Crystal record: Ir4ZnAlB4 (C2/m)

The starting structure is that of Ir2ZnB2 (I4/mmm), with half of the Zn replaced by Al in one ordered arrangement.

How was it computed?
The DFT code relaxed the cell in PBEsol, with the DFT code's soft PAW datasets, plane waves to 420 eV, Gaussian smearing of 0.1 eV. A copy was also relaxed with the machine-learned potential PET-OMat-S.

Computing times, on virtual CPUs of a shared Intel Xeon (Granite Rapids) server
Method | k-points | One run
PBEsol | 10×5×10 | 62 s on 2 CPUs
r2SCAN | 10×5×10 | 1.7 min on 2 CPUs
PET-OMat-S | n/a | under 1 s on 1 CPU
One run is the wall time to compute the 10-atom cell from scratch, at fixed geometry with those k-points, plus any analysis of its bands, orbitals and charges, which differs between methods.

The density of states is a broadened average over interpolated bands, and can be 20% or more from the value at the Fermi level itself.

What does the calculation predict?
Property | Method and value
Formation energy (eV/atom) | PBEsol gives −0.386, PET-OMat-S gives −0.356
Volume per atom (Å³) | PBEsol gives 11.08, PET-OMat-S gives 11.34
Bulk modulus (GPa) | PBEsol gives 257, PET-OMat-S gives 213
Density of states at E_F (states/eV per atom) | PBEsol gives 0.21
Shear modulus (GPa) | PBEsol gives 120, PET-OMat-S gives 81
Highest phonon at Γ (cm⁻¹) | PBEsol gives 689, PET-OMat-S gives 647

It has no band gap in PBEsol, and the states at the Fermi level are mainly Ir d.

What is known of its stability?
At 0 K, PBEsol finds no imaginary vibration at the zone centre.

Where are the atoms?
data_Ir4ZnAlB4
_symmetry_space_group_name_H-M 'C2/m'
_symmetry_Int_Tables_number 12
_cell_length_a 12.601
_cell_length_b 2.907
_cell_length_c 6.246
_cell_angle_alpha 90
_cell_angle_beta 104.35
_cell_angle_gamma 90
loop_
_atom_site_label
_atom_site_fract_x
_atom_site_fract_y
_atom_site_fract_z
B1 0.7465 0 0.1224
B2 0.2537 0 0.376
Al1 0 0 0
Zn1 0 0 0.5
Ir1 0.376 0 0.1866
Ir2 0.6245 0 0.3109